Relaxed structures: PdSb

The crystal structure of PdSb was changed from P63/mmc to zinc blende or wurtzite. The composition was held, and the atoms and the lattice relaxed within each structure's symmetry.

PdSb (P63/mmc), started as P63/mmc, relaxed in RPBE (Quantum ESPRESSO):
{"group": "P6_3/mmc", "cell": {"a": 4.173, "c": 5.751}, "sites": [["Pd", "2a", 0, 0, 0], ["Sb", "2c", "1/3", "2/3", 0.25]]}

PdSb (F-43m), unstable to distortion according to a learned potential, relaxed in r2SCAN (VASP):
{"group": "F-43m", "cell": {"a": 5.957}, "sites": [["Pd", "4a", 0, 0, 0], ["Sb", "4d", 0.25, 0.25, 0.75]]}

PdSb (F-43m), unstable to distortion according to a learned potential, relaxed in PBEsol (VASP):
{"group": "F-43m", "cell": {"a": 5.916}, "sites": [["Pd", "4a", 0, 0, 0], ["Sb", "4d", 0.25, 0.25, 0.75]]}

PdSb (F-43m), unstable to distortion according to a learned potential, relaxed in RPBE (Quantum ESPRESSO):
{"group": "F-43m", "cell": {"a": 6.073}, "sites": [["Pd", "4a", 0, 0, 0], ["Sb", "4d", 0.25, 0.25, 0.75]]}

PdSb (P63/mmc), started as wurtzite, unstable to distortion according to a learned potential, relaxed in r2SCAN (VASP):
{"group": "P6_3/mmc", "cell": {"a": 4.58, "c": 5.419}, "sites": [["Pd", "2d", "1/3", "2/3", 0.75], ["Sb", "2c", "1/3", "2/3", 0.25]]}

PdSb (P63/mmc), started as wurtzite, unstable to distortion according to a learned potential, relaxed in PBEsol (VASP):
{"group": "P6_3/mmc", "cell": {"a": 4.548, "c": 5.377}, "sites": [["Pd", "2d", "1/3", "2/3", 0.75], ["Sb", "2c", "1/3", "2/3", 0.25]]}

PdSb (P63/mmc), started as wurtzite, unstable to distortion according to a learned potential, relaxed in RPBE (Quantum ESPRESSO):
{"group": "P6_3/mmc", "cell": {"a": 4.672, "c": 5.506}, "sites": [["Pd", "2d", "1/3", "2/3", 0.75], ["Sb", "2c", "1/3", "2/3", 0.25]]}
